Relaxed structures: SnGe5

In SnGe5, every Sn atom was replaced by C or Pb. Each began in the structure of SnGe5, and the atoms and the lattice relaxed within its symmetry.

SnGe5 (P3m1), relaxed in r2SCAN (our DFT code):
{"group": "P3m1", "cell": {"a": 4.125, "c": 10.118}, "sites": [["Ge", "1a", 0, 0, 0.0123], ["Ge", "1b", "1/3", "2/3", 0.4108], ["Ge", "1b", "1/3", "2/3", 0.653], ["Ge", "1c", "2/3", "1/3", 0.09], ["Ge", "1c", "2/3", "1/3", 0.3336], ["Sn", "1a", 0, 0, 0.7504]]}

SnGe5 (P3m1), relaxed in LDA (CP2K):
{"group": "P3m1", "cell": {"a": 4.06, "c": 9.948}, "sites": [["Ge", "1a", 0, 0, 0.0119], ["Ge", "1b", "1/3", "2/3", 0.4109], ["Ge", "1b", "1/3", "2/3", 0.6538], ["Ge", "1c", "2/3", "1/3", 0.0897], ["Ge", "1c", "2/3", "1/3", 0.3336], ["Sn", "1a", 0, 0, 0.7502]]}

CGe5 (P3m1), relaxed in r2SCAN (our DFT code):
{"group": "P3m1", "cell": {"a": 3.779, "c": 9.314}, "sites": [["C", "1a", 0, 0, 0.7556], ["Ge", "1a", 0, 0, 0.9692], ["Ge", "1b", "1/3", "2/3", 0.4302], ["Ge", "1b", "1/3", "2/3", 0.6935], ["Ge", "1c", "2/3", "1/3", 0.0705], ["Ge", "1c", "2/3", "1/3", 0.331]]}

PbGe5 (P3m1), relaxed in r2SCAN (our DFT code):
{"group": "P3m1", "cell": {"a": 4.161, "c": 10.306}, "sites": [["Ge", "1a", 0, 0, 0.0178], ["Ge", "1b", "1/3", "2/3", 0.4082], ["Ge", "1b", "1/3", "2/3", 0.6457], ["Ge", "1c", "2/3", "1/3", 0.0928], ["Ge", "1c", "2/3", "1/3", 0.3328], ["Pb", "1a", 0, 0, 0.7527]]}

PbGe5 (P3m1), relaxed in PBEsol (our DFT code):
{"group": "P3m1", "cell": {"a": 4.147, "c": 10.341}, "sites": [["Ge", "1a", 0, 0, 0.0183], ["Ge", "1b", "1/3", "2/3", 0.4075], ["Ge", "1b", "1/3", "2/3", 0.6444], ["Ge", "1c", "2/3", "1/3", 0.0931], ["Ge", "1c", "2/3", "1/3", 0.3324], ["Pb", "1a", 0, 0, 0.7543]]}

PbGe5 (P3m1), relaxed in LDA (CP2K):
{"group": "P3m1", "cell": {"a": 4.087, "c": 10.066}, "sites": [["Ge", "1a", 0, 0, 0.0156], ["Ge", "1b", "1/3", "2/3", 0.4092], ["Ge", "1b", "1/3", "2/3", 0.649], ["Ge", "1c", "2/3", "1/3", 0.0915], ["Ge", "1c", "2/3", "1/3", 0.3332], ["Pb", "1a", 0, 0, 0.7516]]}
